Relaxed structures: NbRu2Al

In NbRu2Al, one Nb atom in 8 was replaced by V, Zr or W. All runs used one cell of 32 atoms, in which the atoms and the lattice relaxed.

NbRu2Al (Fm-3m), relaxed in r2SCAN+rVV10:
{"group": "Fm-3m", "cell": {"a": 6.141}, "sites": [["Al", "4b", 0, 0, 0.5], ["Nb", "4a", 0, 0, 0], ["Ru", "8c", 0.25, 0.25, 0.25]]}

V substituting for Nb in NbRu2Al (Fm-3m), 1 in 8, relaxed in r2SCAN:
{"group": "Fm-3m", "cell": {"a": 12.263}, "sites": [["Al", "8c", 0.25, 0.25, 0.25], ["Al", "24e", 0, 0, 0.2486], ["Nb", "4b", 0, 0, 0.5], ["Nb", "24d", 0, 0.25, 0.25], ["Ru", "32f", 0.1232, 0.1232, 0.1232], ["Ru", "32f", 0.125, 0.125, 0.375], ["V", "4a", 0, 0, 0]]}

V substituting for Nb in NbRu2Al (Fm-3m), 1 in 8, relaxed in PBEsol:
{"group": "Fm-3m", "cell": {"a": 12.206}, "sites": [["Al", "8c", 0.25, 0.25, 0.25], ["Al", "24e", 0, 0, 0.2487], ["Nb", "4b", 0, 0, 0.5], ["Nb", "24d", 0, 0.25, 0.25], ["Ru", "32f", 0.1232, 0.1232, 0.1232], ["Ru", "32f", 0.125, 0.125, 0.375], ["V", "4a", 0, 0, 0]]}

V substituting for Nb in NbRu2Al (Fm-3m), 1 in 8, relaxed in r2SCAN+rVV10:
{"group": "Fm-3m", "cell": {"a": 12.236}, "sites": [["Al", "8c", 0.25, 0.25, 0.25], ["Al", "24e", 0, 0, 0.2486], ["Nb", "4b", 0, 0, 0.5], ["Nb", "24d", 0, 0.25, 0.25], ["Ru", "32f", 0.1231, 0.1231, 0.1231], ["Ru", "32f", 0.125, 0.125, 0.375], ["V", "4a", 0, 0, 0]]}

V substituting for Nb in NbRu2Al (Fm-3m), 1 in 8, relaxed in HSE06:
{"group": "Fm-3m", "cell": {"a": 12.205}, "sites": [["Al", "8c", 0.25, 0.25, 0.25], ["Al", "24e", 0, 0, 0.2486], ["Nb", "4b", 0, 0, 0.5], ["Nb", "24d", 0, 0.25, 0.25], ["Ru", "32f", 0.1232, 0.1232, 0.1232], ["Ru", "32f", 0.125, 0.125, 0.375], ["V", "4a", 0, 0, 0]]}

Zr substituting for Nb in NbRu2Al (Fm-3m), 1 in 8, relaxed in r2SCAN:
{"group": "Fm-3m", "cell": {"a": 12.335}, "sites": [["Al", "8c", 0.25, 0.25, 0.25], ["Al", "24e", 0, 0, 0.2503], ["Nb", "4b", 0, 0, 0.5], ["Nb", "24d", 0, 0.25, 0.25], ["Ru", "32f", 0.1248, 0.1248, 0.3752], ["Ru", "32f", 0.1269, 0.1269, 0.1269], ["Zr", "4a", 0, 0, 0]]}

Zr substituting for Nb in NbRu2Al (Fm-3m), 1 in 8, relaxed in PBEsol:
{"group": "Fm-3m", "cell": {"a": 12.277}, "sites": [["Al", "8c", 0.25, 0.25, 0.25], ["Al", "24e", 0, 0, 0.2503], ["Nb", "4b", 0, 0, 0.5], ["Nb", "24d", 0, 0.25, 0.25], ["Ru", "32f", 0.1247, 0.1247, 0.3753], ["Ru", "32f", 0.1268, 0.1268, 0.1268], ["Zr", "4a", 0, 0, 0]]}

Zr substituting for Nb in NbRu2Al (Fm-3m), 1 in 8, relaxed in r2SCAN+rVV10:
{"group": "Fm-3m", "cell": {"a": 12.306}, "sites": [["Al", "8c", 0.25, 0.25, 0.25], ["Al", "24e", 0, 0, 0.2503], ["Nb", "4b", 0, 0, 0.5], ["Nb", "24d", 0, 0.25, 0.25], ["Ru", "32f", 0.1248, 0.1248, 0.3752], ["Ru", "32f", 0.1268, 0.1268, 0.1268], ["Zr", "4a", 0, 0, 0]]}

Zr substituting for Nb in NbRu2Al (Fm-3m), 1 in 8, relaxed in HSE06:
{"group": "Fm-3m", "cell": {"a": 12.277}, "sites": [["Al", "8c", 0.25, 0.25, 0.25], ["Al", "24e", 0, 0, 0.2503], ["Nb", "4b", 0, 0, 0.5], ["Nb", "24d", 0, 0.25, 0.25], ["Ru", "32f", 0.1248, 0.1248, 0.3752], ["Ru", "32f", 0.1269, 0.1269, 0.1269], ["Zr", "4a", 0, 0, 0]]}

W substituting for Nb in NbRu2Al (Fm-3m), 1 in 8, relaxed in r2SCAN:
{"group": "Fm-3m", "cell": {"a": 12.286}, "sites": [["Al", "8c", 0.25, 0.25, 0.25], ["Al", "24e", 0, 0, 0.2502], ["Nb", "4b", 0, 0, 0.5], ["Nb", "24d", 0, 0.25, 0.25], ["Ru", "32f", 0.1237, 0.1237, 0.1237], ["Ru", "32f", 0.1252, 0.1252, 0.3748], ["W", "4a", 0, 0, 0]]}

W substituting for Nb in NbRu2Al (Fm-3m), 1 in 8, relaxed in PBEsol:
{"group": "Fm-3m", "cell": {"a": 12.232}, "sites": [["Al", "8c", 0.25, 0.25, 0.25], ["Al", "24e", 0, 0, 0.2503], ["Nb", "4b", 0, 0, 0.5], ["Nb", "24d", 0, 0.25, 0.25], ["Ru", "32f", 0.1238, 0.1238, 0.1238], ["Ru", "32f", 0.1252, 0.1252, 0.3748], ["W", "4a", 0, 0, 0]]}

W substituting for Nb in NbRu2Al (Fm-3m), 1 in 8, relaxed in r2SCAN+rVV10:
{"group": "Fm-3m", "cell": {"a": 12.259}, "sites": [["Al", "8c", 0.25, 0.25, 0.25], ["Al", "24e", 0, 0, 0.2502], ["Nb", "4b", 0, 0, 0.5], ["Nb", "24d", 0, 0.25, 0.25], ["Ru", "32f", 0.1237, 0.1237, 0.1237], ["Ru", "32f", 0.1252, 0.1252, 0.3748], ["W", "4a", 0, 0, 0]]}

W substituting for Nb in NbRu2Al (Fm-3m), 1 in 8, relaxed in HSE06:
{"group": "Fm-3m", "cell": {"a": 12.227}, "sites": [["Al", "8c", 0.25, 0.25, 0.25], ["Al", "24e", 0, 0, 0.2503], ["Nb", "4b", 0, 0, 0.5], ["Nb", "24d", 0, 0.25, 0.25], ["Ru", "32f", 0.1238, 0.1238, 0.1238], ["Ru", "32f", 0.1251, 0.1251, 0.3749], ["W", "4a", 0, 0, 0]]}
